Relaxed structures: Si3N4

In Si3N4, a fraction x of the Si atoms was replaced by Ge. Every composition used one cell of 28 atoms with 12 of these sites, and the atoms and the lattice relaxed.

Si3N4 (P31c), relaxed in r2SCAN+SOC:
{"group": "P31c", "cell": {"a": 7.752, "c": 5.619}, "sites": [["N", "2a", 0, 0, 0.2073], ["N", "2b", "1/3", "2/3", 0.0556], ["N", "6c", 0.0034, 0.3182, 0.9615], ["N", "6c", 0.0455, 0.6553, 0.7274], ["Si", "6c", 0.082, 0.5696, 0.0001], ["Si", "6c", 0.0863, 0.2534, 0.7079]]}

Si9Ge3N16 (P1), relaxed in r2SCAN:
28
Lattice="7.881 0.0119 0.0188 -3.9302 6.8025 0.0037 0.0136 0.0109 5.6923" pbc="T T T"
Si 1.363 3.507 0.015
Si -1.561 3.887 0.01
N 0.014 4.558 0.308
Ge 1.626 0.582 1.188
Si 6.518 1.137 1.197
Si 3.626 5.054 1.176
N 3.856 6.766 1.187
N 4.969 0.329 1.301
N 1.676 2.413 1.327
N 5.142 4.205 1.261
N 2.757 4.598 2.599
N 6.646 2.082 2.657
N -1.389 6.771 2.659
Si 4.158 0.554 2.85
Si 2.329 2.939 2.857
Ge 5.308 3.336 2.883
N 3.877 2.229 3.166
N 0.106 0.069 4.034
Si -0.281 1.754 4.043
Ge 2.653 5.703 4.033
Si -2.22 6.234 4.052
N 1.178 2.705 4.155
N -2.2 4.507 4.208
N 1.032 6.55 4.165
N -1.373 6.804 5.44
N -1.186 2.19 5.49
N 2.694 4.623 5.516
Si 0.251 6.272 5.703

Si3Ge3N8 (Cc), relaxed in r2SCAN:
{"group": "Cc", "cell": {"a": 7.951, "b": 13.839, "c": 5.779, "beta": 90.56}, "sites": [["Ge", "4a", 0.0433, 0.1225, 0.2918], ["Ge", "4a", 0.2045, 0.2845, 0.9998], ["Ge", "4a", 0.4691, 0.0427, 0.4962], ["N", "4a", 0.164, 0.16, 0.5479], ["N", "4a", 0.1642, 0.1551, 0.0359], ["N", "4a", 0.1932, 0.4942, 0.0375], ["N", "4a", 0.2776, 0.3298, 0.2865], ["N", "4a", 0.3508, 0.3054, 0.7629], ["N", "4a", 0.3587, 0.0244, 0.7701], ["N", "4a", 0.4917, 0.1717, 0.4348], ["N", "4a", 0.4995, 0.492, 0.2937], ["Si", "4a", 0.17, 0.086, 0.7913], ["Si", "4a", 0.291, 0.4556, 0.2962], ["Si", "4a", 0.3226, 0.2451, 0.5021]]}

Si3Ge3N8 (Cc), relaxed in r2SCAN+SOC:
{"group": "Cc", "cell": {"a": 7.951, "b": 13.838, "c": 5.779, "beta": 90.56}, "sites": [["Ge", "4a", 0.0309, 0.4573, 0.0038], ["Ge", "4a", 0.2955, 0.2155, 0.5002], ["Ge", "4a", 0.4568, 0.3775, 0.2083], ["N", "4a", 0.0005, 0.008, 0.2063], ["N", "4a", 0.0083, 0.3283, 0.0652], ["N", "4a", 0.1413, 0.4756, 0.7299], ["N", "4a", 0.1492, 0.1947, 0.7371], ["N", "4a", 0.2224, 0.1702, 0.2135], ["N", "4a", 0.3068, 0.0058, 0.4625], ["N", "4a", 0.3358, 0.3449, 0.4641], ["N", "4a", 0.336, 0.34, 0.9521], ["Si", "4a", 0.1774, 0.2549, 0.9979], ["Si", "4a", 0.209, 0.0444, 0.2038], ["Si", "4a", 0.33, 0.414, 0.7087]]}

SiGe5N8 (Cc), relaxed in r2SCAN:
{"group": "Cc", "cell": {"a": 8.147, "b": 14.037, "c": 5.887, "beta": 90.11}, "sites": [["Ge", "4a", 0.1643, 0.0824, 0.7934], ["Ge", "4a", 0.2055, 0.2849, 0.999], ["Ge", "4a", 0.2909, 0.4594, 0.2959], ["Ge", "4a", 0.3274, 0.244, 0.4992], ["Ge", "4a", 0.4695, 0.0405, 0.4983], ["N", "4a", 0.0002, 0.0077, 0.2952], ["N", "4a", 0.0018, 0.3336, 0.9304], ["N", "4a", 0.1492, 0.1583, 0.047], ["N", "4a", 0.1577, 0.1565, 0.5315], ["N", "4a", 0.1802, 0.4985, 0.5454], ["N", "4a", 0.2872, 0.3292, 0.2708], ["N", "4a", 0.3595, 0.3052, 0.7749], ["N", "4a", 0.3655, 0.0252, 0.7723], ["Si", "4a", 0.0412, 0.1289, 0.2933]]}
